Relaxed structures: GaAlS3

In GaAlS3, every S atom was replaced by Se or Te. Each began in the structure of GaAlS3, and the atoms and the lattice relaxed within its symmetry.

GaAlS3 (R3c), relaxed in r2SCAN (VASP):
{"group": "R3c", "cell": {"a": 6.087, "c": 16.508}, "sites": [["Al", "6a", 0, 0, 0.3487], ["Ga", "6a", 0, 0, 0.1452], ["S", "18b", 0.0328, 0.3582, 0.9187]]}

GaAlS3 (R3c), relaxed in LDA (Quantum ESPRESSO):
{"group": "R3c", "cell": {"a": 6.029, "c": 16.307}, "sites": [["Al", "6a", 0, 0, 0.1506], ["Ga", "6a", 0, 0, 0.355], ["S", "18b", 0.0075, 0.3067, 0.7481]]}

GaAlS3 (R3c), relaxed in MS-PBEl (VASP):
{"group": "R3c", "cell": {"a": 6.12, "c": 16.541}, "sites": [["Al", "6a", 0, 0, 0.3486], ["Ga", "6a", 0, 0, 0.1449], ["S", "18b", 0.0341, 0.3591, 0.9188]]}

GaAlSe3 (R3c), relaxed in LDA (Quantum ESPRESSO):
{"group": "R3c", "cell": {"a": 6.382, "c": 17.244}, "sites": [["Al", "6a", 0, 0, 0.3498], ["Ga", "6a", 0, 0, 0.1457], ["Se", "18b", 0.0341, 0.3615, 0.9182]]}

GaAlSe3 (R3c), relaxed in MS-PBEl (VASP):
{"group": "R3c", "cell": {"a": 6.479, "c": 17.511}, "sites": [["Al", "6a", 0, 0, 0.349], ["Ga", "6a", 0, 0, 0.1461], ["Se", "18b", 0.0342, 0.3611, 0.9183]]}

GaAlTe3 (R3c), relaxed in PBEsol (VASP):
{"group": "R3c", "cell": {"a": 7.006, "c": 18.951}, "sites": [["Al", "6a", 0, 0, 0.3493], ["Ga", "6a", 0, 0, 0.1474], ["Te", "18b", 0.0333, 0.3622, 0.9178]]}

GaAlTe3 (R3c), relaxed in LDA (Quantum ESPRESSO):
{"group": "R3c", "cell": {"a": 6.955, "c": 18.779}, "sites": [["Al", "6a", 0, 0, 0.1503], ["Ga", "6a", 0, 0, 0.3527], ["Te", "18b", 0.0039, 0.3042, 0.749]]}

GaAlTe3 (R3c), relaxed in MS-PBEl (VASP):
{"group": "R3c", "cell": {"a": 7.054, "c": 19.074}, "sites": [["Al", "6a", 0, 0, 0.3507], ["Ga", "6a", 0, 0, 0.1451], ["Te", "18b", 0.0359, 0.3649, 0.9181]]}

GaAlSe3 (R3c), held on the lattice of GaAlS3, relaxed in r2SCAN (VASP):
{"group": "R3c", "cell": {"a": 6.087, "c": 16.508}, "sites": [["Al", "6a", 0, 0, 0.3473], ["Ga", "6a", 0, 0, 0.1473], ["Se", "18b", 0.0296, 0.3534, 0.9185]]}

GaAlSe3 (R3c), held on the lattice of GaAlS3, relaxed in PBEsol (VASP):
{"group": "R3c", "cell": {"a": 6.072, "c": 16.432}, "sites": [["Al", "6a", 0, 0, 0.3476], ["Ga", "6a", 0, 0, 0.147], ["Se", "18b", 0.0305, 0.3543, 0.9185]]}

GaAlSe3 (R3c), held on the lattice of GaAlS3, relaxed in LDA (Quantum ESPRESSO):
{"group": "R3c", "cell": {"a": 6.029, "c": 16.307}, "sites": [["Al", "6a", 0, 0, 0.3478], ["Ga", "6a", 0, 0, 0.1468], ["Se", "18b", 0.0306, 0.3546, 0.9185]]}

GaAlSe3 (R3c), held on the lattice of GaAlS3, relaxed in MS-PBEl (VASP):
{"group": "R3c", "cell": {"a": 6.12, "c": 16.537}, "sites": [["Al", "6a", 0, 0, 0.347], ["Ga", "6a", 0, 0, 0.1486], ["Se", "18b", 0.0294, 0.3545, 0.9181]]}
